Relaxed structures: AuAg

The crystal structure of AuAg was changed from P21/m to CuPt type, P4/nmm or CsCl type. The composition was held, and the atoms and the lattice relaxed within each structure's symmetry.

AuAg (P21/m), relaxed in SCAN+rVV10 (VASP):
{"group": "P2_1/m", "cell": {"a": 2.828, "b": 4.751, "c": 5.019, "beta": 90.15}, "sites": [["Ag", "2e", 0.4988, 0.25, 0.6648], ["Au", "2e", 0.0005, 0.75, 0.8346]]}

AuAg (P21/m), relaxed in r2SCAN (VASP):
{"group": "P2_1/m", "cell": {"a": 2.867, "b": 4.808, "c": 5.065, "beta": 90.11}, "sites": [["Ag", "2e", 0.4995, 0.25, 0.6656], ["Au", "2e", 0.0001, 0.75, 0.8329]]}

AuAg (P21/m), relaxed in WC (SIESTA):
{"group": "P2_1/m", "cell": {"a": 2.861, "b": 4.782, "c": 5.039, "beta": 90.19}, "sites": [["Ag", "2e", 0.499, 0.25, 0.6651], ["Au", "2e", 0.0003, 0.75, 0.8336]]}

AuAg (R-3m), relaxed in PBEsol (our DFT code):
{"group": "R-3m", "cell": {"a": 2.867, "c": 14.15}, "sites": [["Ag", "3a", 0, 0, 0], ["Au", "3b", 0, 0, 0.5]]}

AuAg (R-3m), relaxed in SCAN+rVV10 (VASP):
{"group": "R-3m", "cell": {"a": 2.867, "c": 14.168}, "sites": [["Ag", "3a", 0, 0, 0], ["Au", "3b", 0, 0, 0.5]]}

AuAg (P4/nmm), unstable to distortion according to a learned potential, relaxed in PBEsol (our DFT code):
{"group": "P4/nmm", "origin": 2, "cell": {"a": 3.394, "c": 5.885}, "sites": [["Ag", "2c", 0.25, 0.25, 0.3748], ["Au", "2c", 0.25, 0.25, 0.8738]]}

AuAg (P4/nmm), unstable to distortion according to a learned potential, relaxed in SCAN+rVV10 (VASP):
{"group": "P4/nmm", "origin": 2, "cell": {"a": 3.408, "c": 5.86}, "sites": [["Ag", "2c", 0.25, 0.25, 0.3741], ["Au", "2c", 0.25, 0.25, 0.8739]]}

AuAg (P4/nmm), unstable to distortion according to a learned potential, relaxed in r2SCAN (VASP):
{"group": "P4/nmm", "origin": 2, "cell": {"a": 3.448, "c": 5.927}, "sites": [["Ag", "2c", 0.25, 0.25, 0.3745], ["Au", "2c", 0.25, 0.25, 0.8732]]}

AuAg (P4/nmm), unstable to distortion according to a learned potential, relaxed in WC (SIESTA):
{"group": "P4/nmm", "origin": 2, "cell": {"a": 3.388, "c": 6.03}, "sites": [["Ag", "2c", 0.25, 0.25, 0.3753], ["Au", "2c", 0.25, 0.25, 0.8729]]}

AuAg (Pm-3m), unstable to distortion according to a learned potential, relaxed in PBEsol (our DFT code):
{"group": "Pm-3m", "cell": {"a": 3.233}, "sites": [["Ag", "1a", 0, 0, 0], ["Au", "1b", 0.5, 0.5, 0.5]]}

AuAg (Pm-3m), unstable to distortion according to a learned potential, relaxed in SCAN+rVV10 (VASP):
{"group": "Pm-3m", "cell": {"a": 3.238}, "sites": [["Ag", "1a", 0, 0, 0], ["Au", "1b", 0.5, 0.5, 0.5]]}

AuAg (Pm-3m), unstable to distortion according to a learned potential, relaxed in WC (SIESTA):
{"group": "Pm-3m", "cell": {"a": 3.257}, "sites": [["Ag", "1a", 0, 0, 0], ["Au", "1b", 0.5, 0.5, 0.5]]}
